Crystal record: YScTa2O8 (P1)

YScTa2O8 was derived from YTaO4 (P21; itself made from ZrO2 by substitution) by replacing 50% of the Y by Sc in an ordered pattern.

We optimised the atoms and lattice with plane-wave PBEsol in VASP. We then ran r2SCAN (VASP) on the result. For comparison we relaxed it with the machine-learned potential MACE-MPA-0.

Computing times, on virtual CPUs of a shared server
Method | k-points | One run
PBEsol (VASP) | 5×5×5 | 3.7 min on 2 CPUs
r2SCAN (VASP) | 5×5×5 | 4.6 min on 4 CPUs
MACE-MPA-0 | n/a | under 1 s on 1 CPU
One run is the wall time to compute the 12-atom cell from scratch, at fixed geometry with those k-points, plus any analysis of its bands, orbitals and charges, which differs between methods.

The crystal is triclinic (P1). Its primitive cell in extended XYZ format, in Å:
12
Lattice="5.0652 0.0201 0.0424 0.0205 5.121 -0.0292 -0.816 -0.0332 5.2283" pbc="T T T"
O 0 0.613 3.162
O 0.199 1.639 0.363
O 2.197 1.374 4.139
O 2.045 3.953 1.072
O 2.586 1.239 1.291
O 1.794 3.887 3.953
O 4.127 3.285 2.095
O 4.1 4.161 4.859
Sc 3.267 4.977 2.838
Y 1.024 2.42 2.427
Ta 3.629 2.863 0.236
Ta 0.652 0.237 5.014

Band gap (eV): PBEsol gives 3.27, r2SCAN gives 3.77
Formation energy (eV/atom): PBEsol gives −3.286, MACE-MPA-0 gives −3.328
Volume per atom (Å³): PBEsol gives 11.32, MACE-MPA-0 gives 11.80
Bulk modulus (GPa): MACE-MPA-0 gives 174
Harmonic-mean electron mass (m_e): PBEsol gives 2.041

In PBEsol the gap is indirect; the valence edge is mainly O p; the conduction edge is mainly Ta d.

At 0 K, MACE-MPA-0 finds no imaginary vibration at the zone centre. Its PBEsol energy of mixing from YTaO4 and ScTaO4 in the P21 structure is +8 meV/atom.